Relaxed structures: Pd5CdSe

In Pd5CdSe, every Cd atom was replaced by Ca or Zn. Each began in the structure of Pd5CdSe, and the atoms and the lattice relaxed within its symmetry.

Pd5CdSe (P4/mmm), relaxed in PBEsol:
{"group": "P4/mmm", "cell": {"a": 3.997, "c": 6.985}, "sites": [["Cd", "1c", 0.5, 0.5, 0], ["Pd", "1a", 0, 0, 0], ["Pd", "4i", 0, 0.5, 0.285], ["Se", "1b", 0, 0, 0.5]]}

Pd5ZnSe (P4/mmm), held on the lattice of Pd5CdSe, relaxed in PBEsol:
{"group": "P4/mmm", "cell": {"a": 3.997, "c": 6.985}, "sites": [["Pd", "1a", 0, 0, 0], ["Pd", "4i", 0, 0.5, 0.2725], ["Se", "1b", 0, 0, 0.5], ["Zn", "1c", 0.5, 0.5, 0]]}
